Relaxed structures: Be2Cd3SSe4

Biaxial strain was applied to Be2Cd3SSe4 in the (001) plane. Positive strain is tensile. Indices refer to the conventional cell of the ordered crystal (I-4m2). The atoms and the rest of the lattice relaxed, so that the only stress is the imposed one.

Be2Cd3SSe4 (I-4m2), relaxed in HSE06 (VASP):
{"group": "I-4m2", "cell": {"a": 3.938, "c": 29.638}, "sites": [["Be", "4e", 0, 0, 0.2141], ["Cd", "2a", 0, 0, 0], ["Cd", "4e", 0, 0, 0.3838], ["S", "2c", 0, 0.5, 0.25], ["Se", "4f", 0, 0.5, 0.0581], ["Se", "4f", 0, 0.5, 0.6747]]}

Be2Cd3SSe4 (I-4m2), -3% biaxial strain in the (001) plane, relaxed in HSE06 (VASP):
{"group": "I-4m2", "cell": {"a": 3.82, "c": 30.558}, "sites": [["Be", "4e", 0, 0, 0.2138], ["Cd", "2a", 0, 0, 0], ["Cd", "4e", 0, 0, 0.3841], ["S", "2c", 0, 0.5, 0.25], ["Se", "4f", 0, 0.5, 0.058], ["Se", "4f", 0, 0.5, 0.6744]]}

Be2Cd3SSe4 (I-4m2), -3% biaxial strain in the (001) plane, relaxed in PBEsol (VASP):
{"group": "I-4m2", "cell": {"a": 3.8, "c": 30.351}, "sites": [["Be", "4e", 0, 0, 0.2138], ["Cd", "2a", 0, 0, 0], ["Cd", "4e", 0, 0, 0.3842], ["S", "2c", 0, 0.5, 0.25], ["Se", "4f", 0, 0.5, 0.0579], ["Se", "4f", 0, 0.5, 0.6742]]}

Be2Cd3SSe4 (I-4m2), -3% biaxial strain in the (001) plane, relaxed in r2SCAN (VASP):
{"group": "I-4m2", "cell": {"a": 3.822, "c": 30.628}, "sites": [["Be", "4e", 0, 0, 0.2136], ["Cd", "2a", 0, 0, 0], ["Cd", "4e", 0, 0, 0.3843], ["S", "2c", 0, 0.5, 0.25], ["Se", "4f", 0, 0.5, 0.0579], ["Se", "4f", 0, 0.5, 0.6741]]}

Be2Cd3SSe4 (I-4m2), -1.5% biaxial strain in the (001) plane, relaxed in HSE06 (VASP):
{"group": "I-4m2", "cell": {"a": 3.879, "c": 30.102}, "sites": [["Be", "4e", 0, 0, 0.2139], ["Cd", "2a", 0, 0, 0], ["Cd", "4e", 0, 0, 0.384], ["S", "2c", 0, 0.5, 0.25], ["Se", "4f", 0, 0.5, 0.058], ["Se", "4f", 0, 0.5, 0.6745]]}

Be2Cd3SSe4 (I-4m2), -1.5% biaxial strain in the (001) plane, relaxed in PBEsol (VASP):
{"group": "I-4m2", "cell": {"a": 3.858, "c": 29.875}, "sites": [["Be", "4e", 0, 0, 0.2139], ["Cd", "2a", 0, 0, 0], ["Cd", "4e", 0, 0, 0.384], ["S", "2c", 0, 0.5, 0.25], ["Se", "4f", 0, 0.5, 0.058], ["Se", "4f", 0, 0.5, 0.6744]]}

Be2Cd3SSe4 (I-4m2), -1.5% biaxial strain in the (001) plane, relaxed in r2SCAN (VASP):
{"group": "I-4m2", "cell": {"a": 3.881, "c": 30.167}, "sites": [["Be", "4e", 0, 0, 0.2137], ["Cd", "2a", 0, 0, 0], ["Cd", "4e", 0, 0, 0.3841], ["S", "2c", 0, 0.5, 0.25], ["Se", "4f", 0, 0.5, 0.058], ["Se", "4f", 0, 0.5, 0.6742]]}

Be2Cd3SSe4 (I-4m2), +1.5% biaxial strain in the (001) plane, relaxed in HSE06 (VASP):
{"group": "I-4m2", "cell": {"a": 3.997, "c": 29.164}, "sites": [["Be", "4e", 0, 0, 0.2142], ["Cd", "2a", 0, 0, 0], ["Cd", "4e", 0, 0, 0.3836], ["S", "2c", 0, 0.5, 0.25], ["Se", "4f", 0, 0.5, 0.0582], ["Se", "4f", 0, 0.5, 0.6749]]}

Be2Cd3SSe4 (I-4m2), +1.5% biaxial strain in the (001) plane, relaxed in PBEsol (VASP):
{"group": "I-4m2", "cell": {"a": 3.976, "c": 28.883}, "sites": [["Be", "4e", 0, 0, 0.2143], ["Cd", "2a", 0, 0, 0], ["Cd", "4e", 0, 0, 0.3836], ["S", "2c", 0, 0.5, 0.25], ["Se", "4f", 0, 0.5, 0.0582], ["Se", "4f", 0, 0.5, 0.675]]}

Be2Cd3SSe4 (I-4m2), +1.5% biaxial strain in the (001) plane, relaxed in r2SCAN (VASP):
{"group": "I-4m2", "cell": {"a": 3.999, "c": 29.208}, "sites": [["Be", "4e", 0, 0, 0.214], ["Cd", "2a", 0, 0, 0], ["Cd", "4e", 0, 0, 0.3838], ["S", "2c", 0, 0.5, 0.25], ["Se", "4f", 0, 0.5, 0.0581], ["Se", "4f", 0, 0.5, 0.6746]]}

Be2Cd3SSe4 (I-4m2), +3% biaxial strain in the (001) plane, relaxed in HSE06 (VASP):
{"group": "I-4m2", "cell": {"a": 4.056, "c": 28.68}, "sites": [["Be", "4e", 0, 0, 0.2144], ["Cd", "2a", 0, 0, 0], ["Cd", "4e", 0, 0, 0.3834], ["S", "2c", 0, 0.5, 0.25], ["Se", "4f", 0, 0.5, 0.0583], ["Se", "4f", 0, 0.5, 0.6752]]}

Be2Cd3SSe4 (I-4m2), +3% biaxial strain in the (001) plane, relaxed in PBEsol (VASP):
{"group": "I-4m2", "cell": {"a": 4.035, "c": 28.372}, "sites": [["Be", "4e", 0, 0, 0.2145], ["Cd", "2a", 0, 0, 0], ["Cd", "4e", 0, 0, 0.3834], ["S", "2c", 0, 0.5, 0.25], ["Se", "4f", 0, 0.5, 0.0583], ["Se", "4f", 0, 0.5, 0.6752]]}

Be2Cd3SSe4 (I-4m2), +3% biaxial strain in the (001) plane, relaxed in r2SCAN (VASP):
{"group": "I-4m2", "cell": {"a": 4.058, "c": 28.712}, "sites": [["Be", "4e", 0, 0, 0.2141], ["Cd", "2a", 0, 0, 0], ["Cd", "4e", 0, 0, 0.3836], ["S", "2c", 0, 0.5, 0.25], ["Se", "4f", 0, 0.5, 0.0582], ["Se", "4f", 0, 0.5, 0.6749]]}

Be2Cd3SSe4 (I-4m2), +3% biaxial strain in the (001) plane, other dimensions held, relaxed in HSE06 (VASP):
{"group": "I-4m2", "cell": {"a": 4.056, "c": 29.639}, "sites": [["Be", "4e", 0, 0, 0.2139], ["Cd", "2a", 0, 0, 0], ["Cd", "4e", 0, 0, 0.384], ["S", "2c", 0, 0.5, 0.25], ["Se", "4f", 0, 0.5, 0.058], ["Se", "4f", 0, 0.5, 0.6744]]}

Be2Cd3SSe4 (I-4m2), +3% biaxial strain in the (001) plane, other dimensions held, relaxed in PBEsol (VASP):
{"group": "I-4m2", "cell": {"a": 4.035, "c": 29.386}, "sites": [["Be", "4e", 0, 0, 0.2139], ["Cd", "2a", 0, 0, 0], ["Cd", "4e", 0, 0, 0.3841], ["S", "2c", 0, 0.5, 0.25], ["Se", "4f", 0, 0.5, 0.058], ["Se", "4f", 0, 0.5, 0.6743]]}

Be2Cd3SSe4 (I-4m2), +3% biaxial strain in the (001) plane, other dimensions held, relaxed in r2SCAN (VASP):
{"group": "I-4m2", "cell": {"a": 4.058, "c": 29.694}, "sites": [["Be", "4e", 0, 0, 0.2137], ["Cd", "2a", 0, 0, 0], ["Cd", "4e", 0, 0, 0.3842], ["S", "2c", 0, 0.5, 0.25], ["Se", "4f", 0, 0.5, 0.0579], ["Se", "4f", 0, 0.5, 0.6741]]}
